Computed properties of Hf5CrCo4 (P4/mmm)

Hf5CrCo4 was derived from Hf5MoRu4 (P4/mmm) by replacing Ru by Co, then replacing Mo by Cr.

The geometry is from r2SCAN (our DFT code, 500 eV cutoff) under symmetry constraints. Values from the hybrid HSE06 (our DFT code) follow a separate relaxation.

Computing times, on virtual CPUs of a shared AMD EPYC server
Method | k-points | One run
r2SCAN (our DFT code) | 10×10×2 | 91 s on 2 CPUs
r2SCAN (GPAW) | 10×10×2 | not given
r2SCAN (our DFT code, second run) | 10×10×2 | 76 s on 1 CPU
HSE06 (our DFT code) | 10×10×2 | 60 s on 16 CPUs
PBEsol+DMFT (w2dynamics) | 12×12×2 | not given
One run is the wall time to compute the 10-atom cell from scratch, at fixed geometry with those k-points, plus any analysis of its bands, orbitals and charges, which differs between methods. DMFT's k-points and times are for primitive cells, which can have fewer atoms, and one run covers its bands and all the iterations of its loop.

r2SCAN tends to overstate a metal's moments. HSE06 tends to make a metal's bands too wide and its moments too large, so a GGA is often nearer to measurement. The density of states is a broadened average over interpolated bands, and can be 20% or more from the value at the Fermi level itself. Bulk Hf5CrCo4 was computed with parallel spins. At its relaxed geometry under PBEsol, the lower of two antiparallel starts ends within 15 meV per magnetic atom, so the true order is left open. That test may not hold for r2SCAN, which finds much larger moments.

The crystal is tetragonal (P4/mmm). Its primitive cell in JSON:
{"lattice_angstrom": [[3.1656, 0.0, 0.0], [0.0, 0.0, -3.1656], [0.0, 16.1229, 0.0]], "species": ["Cr", "Co", "Co", "Co", "Co", "Hf", "Hf", "Hf", "Hf", "Hf"], "fractional": [[0.5, 0.5, 0.5], [0.5, 0.5, 0.0977], [0.5, 0.5, 0.9023], [0.5, 0.5, 0.2947], [0.5, 0.5, 0.7053], [0.0, 0.0, 0.0], [0.0, 0.0, 0.1973], [0.0, 0.0, 0.8027], [0.0, 0.0, 0.3951], [0.0, 0.0, 0.6049]]}

Property | Method and value
Formation energy (eV/atom) | r2SCAN gives −0.299
Spin moment per atom (μB) | r2SCAN gives 0.52, HSE06 gives 0.66
Volume per atom (Å³) | r2SCAN gives 16.16
Density of states at E_F (states/eV per atom) | r2SCAN gives 0.64, HSE06 gives 0.42

It has no band gap in r2SCAN, and the states at the Fermi level are mainly Hf d and Cr d. It has none in HSE06 either. PBEsol in our DFT code disagrees on the spin moment per atom, giving 0.25 μB. Dynamical mean-field theory (PBEsol+DMFT in w2dynamics; U = 7.3 eV and J = 0.88 eV on Co d; U = 4.5 eV and J = 0.7 eV on Cr d) describes the paramagnet at 600 K. Such results depend on U and J. The paramagnet is a metal whose quasiparticles are damped, so its mass enhancement is rough. It has a mass enhancement of 2.1 and unscreened d moments of up to 1.7 μB.

At 0 K, the machine-learned potential PET-OMat-S finds no imaginary vibration in a supercell of 40 atoms.